Monoclinic In4STe5 from first principles

This crystal was built from Sc4STe5 (C2/m) by replacing Sc by In.

The DFT code relaxed the cell in PBEsol, with the DFT code's soft PAW datasets, plane waves to 420 eV, Gaussian smearing of 0.1 eV. A copy was also relaxed with the hybrid HSE06, the machine-learned potential MACE-MPA-0 and r2SCAN.

Computing times, on virtual CPUs of a shared AMD EPYC server
Method | k-points | One run
PBEsol | 9×5×9 | 3.2 min on 2 CPUs
r2SCAN | 9×5×9 | 92 s on 2 CPUs
HISS | 9×5×9 | 2.4 min on 16 CPUs
HSE06 | 9×5×9 | 97 s on 16 CPUs
MACE-MPA-0 | n/a | under 1 s on 1 CPU
One run is the wall time to compute the 10-atom cell from scratch, at fixed geometry with those k-points, plus any analysis of its bands, orbitals and charges, which differs between methods.

A machine-learned potential finds that this structure, once disturbed, distorts and gains at least 70 meV per atom. The formation energy's elemental references include the S8 molecule. HSE06 tends to make a metal's bands too wide and its moments too large, so a GGA is often nearer to measurement. The density of states is a broadened average over interpolated bands, and can be 20% or more from the value at the Fermi level itself. A review of the runs doubts the density of states and volume per atom from r2SCAN and HSE06, as this method may have relaxed the cell to another structure than the given one. A review of the runs doubts the density of states from HISS, as the result may owe much to the strain of another method's geometry.

The crystal is monoclinic (C2/m). Its primitive cell in POSCAR format:
In4STe5
1.0
0 4.1365 0
-2.1462 0 7.7872
8.9754 -2.0683 -0.3952
S In Te
1 4 5
Direct
0 0.5 0
0.1659 0.5705 0.3318
0.8341 0.4295 0.6682
0.4811 0.254 0.9622
0.5189 0.746 0.0378
0 0 0
0.3478 0.6943 0.6955
0.6522 0.3057 0.3045
0.315 0.1632 0.63
0.685 0.8368 0.37

Property | Method and value
Formation energy (eV/atom) | PBEsol gives −0.236, HSE06 gives −0.321, MACE-MPA-0 gives −0.270, r2SCAN gives −0.371
Volume per atom (Å³) | PBEsol gives 28.56, HSE06 gives 31.57, MACE-MPA-0 gives 31.91, r2SCAN gives 31.41
Bulk modulus (GPa) | MACE-MPA-0 gives 17
Density of states at E_F (states/eV per atom) | PBEsol gives 0.42, HSE06 gives 0.08, r2SCAN gives 0.25

It has no band gap in PBEsol, and the states at the Fermi level are mainly Te p. It has none in HISS or HSE06 either.

At 0 K, MACE-MPA-0 finds it unstable, with imaginary vibration at the zone centre (down to 50i cm⁻¹).